Relaxed structures: UPd5Al2

One point defect at a time was put into UPd5Al2: Al vacancy; H interstitial; N interstitial. The perfect cell has 32 atoms. In each cell the atoms and the lattice relaxed.

UPd5Al2 (Fmmm), spin-polarized, relaxed in PBEsol:
{"group": "Fmmm", "cell": {"a": 5.836, "b": 5.837, "c": 14.674}, "sites": [["Al", "8i", 0, 0, 0.2535], ["Pd", "4b", 0, 0, 0.5], ["Pd", "16j", 0.25, 0.25, 0.1424], ["U", "4a", 0, 0, 0]]}

UPd5Al2 (started in Fmmm), spin-polarized, relaxed in r2SCAN:
{"group": "C2/m", "cell": {"a": 5.883, "b": 5.882, "c": 8.011, "beta": 111.53}, "sites": [["Al", "4i", 0.2463, 0.5, 0.4926], ["Pd", "2b", 0, 0.5, 0], ["Pd", "8j", 0.1041, 0.25, 0.7084], ["U", "2a", 0, 0, 0]]}

A neutral Al vacancy in UPd5Al2 (Fmmm), 32-atom cell, spin-polarized, relaxed in PBEsol:
31
Lattice="-2.0444 -2.0444 7.3453 8.1787 -0.0001 0.0003 -0.0001 8.1787 0.0003" pbc="T T T"
U 8.169 4.098 0.023
Pd 6.135 6.135 0.001
U 4.098 8.169 0.023
Pd 2.038 0.002 2.094
Pd 6.141 0.002 2.106
Pd 0.002 2.038 2.094
Pd 4.088 2.066 2.061
Pd 2.066 4.088 2.061
Pd 6.111 4.088 2.077
Pd 0.002 6.141 2.106
Pd 4.088 6.111 2.077
Al 2.095 2.095 3.621
Al 6.084 2.093 3.623
Al 2.093 6.084 3.623
Al 6.086 6.086 3.628
Al 0.001 0.001 3.733
Al 4.088 0.001 3.727
Al 0.001 4.088 3.727
Pd 2.051 0 5.257
Pd 6.128 0.004 5.254
Pd 0 2.051 5.257
Pd 4.089 2.065 5.264
Pd 2.065 4.089 5.264
Pd 6.114 4.085 5.263
Pd 0.004 6.128 5.254
Pd 4.085 6.114 5.263
Pd -0.001 -0.001 7.335
Pd 4.09 0 7.336
U 2.055 2.055 7.34
Pd 0 4.09 7.336
U 6.124 6.124 7.329

A neutral H interstitial in UPd5Al2 (Fmmm), 32-atom cell, spin-polarized, relaxed in PBEsol:
{"group": "P-1", "cell": {"a": 7.867, "b": 8.265, "c": 8.344, "alpha": 90.02, "beta": 105.37, "gamma": 105.23}, "sites": [["Al", "2i", 0.4908, 0.8737, 0.6212], ["Al", "2i", 0.4909, 0.3718, 0.6229], ["Al", "2i", 0.4943, 0.8726, 0.1252], ["Al", "2i", 0.4945, 0.3747, 0.1235], ["H", "1b", 0, 0, 0.5], ["Pd", "2i", 0.0001, 0.2544, 0.0003], ["Pd", "2i", 0.0003, 0.2549, 0.4997], ["Pd", "2i", 0.2818, 0.0705, 0.5695], ["Pd", "2i", 0.284, 0.8213, 0.3199], ["Pd", "2i", 0.2851, 0.3209, 0.8224], ["Pd", "2i", 0.2853, 0.5712, 0.0721], ["Pd", "2i", 0.286, 0.8218, 0.8226], ["Pd", "2i", 0.2866, 0.3213, 0.3206], ["Pd", "2i", 0.2866, 0.5716, 0.5707], ["Pd", "2i", 0.2915, 0.073, 0.0737], ["U", "2i", 0.0003, 0.9997, 0.7638], ["U", "2i", 0.0003, 0.5004, 0.7477]]}

A neutral N interstitial in UPd5Al2 (Fmmm), 32-atom cell, spin-polarized, relaxed in PBEsol:
{"group": "P-1", "cell": {"a": 7.904, "b": 8.292, "c": 8.356, "alpha": 90.02, "beta": 105.32, "gamma": 105.2}, "sites": [["Al", "2i", 0.4922, 0.6207, 0.8731], ["Al", "2i", 0.4925, 0.1255, 0.8703], ["Al", "2i", 0.4938, 0.6234, 0.3735], ["Al", "2i", 0.495, 0.1235, 0.3766], ["N", "1a", 0, 0, 0], ["Pd", "2i", 0.0001, 0.5, 0.7485], ["Pd", "2i", 0.0011, 0.0005, 0.7236], ["Pd", "2i", 0.284, 0.324, 0.8216], ["Pd", "2i", 0.2841, 0.818, 0.3204], ["Pd", "2i", 0.2848, 0.5706, 0.0717], ["Pd", "2i", 0.2854, 0.8183, 0.8222], ["Pd", "2i", 0.2859, 0.3243, 0.3209], ["Pd", "2i", 0.2864, 0.571, 0.5712], ["Pd", "2i", 0.2914, 0.0737, 0.5722], ["Pd", "2i", 0.3112, 0.0784, 0.0787], ["U", "2i", 0.0002, 0.7486, 0.5008], ["U", "2i", 0.0002, 0.7491, 0.9994]]}

A neutral N interstitial in UPd5Al2 (Fmmm), 32-atom cell, spin-polarized, relaxed in r2SCAN (doubtful):
{"group": "P-1", "cell": {"a": 7.99, "b": 8.376, "c": 8.435, "alpha": 90.02, "beta": 105.28, "gamma": 105.21}, "sites": [["Al", "2i", 0.4915, 0.1243, 0.8709], ["Al", "2i", 0.4921, 0.6218, 0.873], ["Al", "2i", 0.4944, 0.1232, 0.3755], ["Al", "2i", 0.4944, 0.6239, 0.3735], ["N", "1a", 0, 0, 0], ["Pd", "2i", 0.0001, 0.0003, 0.7265], ["Pd", "2i", 0.0006, 0.5, 0.7463], ["Pd", "2i", 0.291, 0.8199, 0.3213], ["Pd", "2i", 0.2915, 0.3257, 0.8243], ["Pd", "2i", 0.2919, 0.5727, 0.0738], ["Pd", "2i", 0.2929, 0.8204, 0.8248], ["Pd", "2i", 0.2931, 0.326, 0.322], ["Pd", "2i", 0.2937, 0.5733, 0.5727], ["Pd", "2i", 0.2959, 0.0742, 0.5731], ["Pd", "2i", 0.3085, 0.0772, 0.0783], ["U", "2i", 0.0001, 0.2539, 0.0007], ["U", "2i", 0.0001, 0.2504, 0.4997]]}
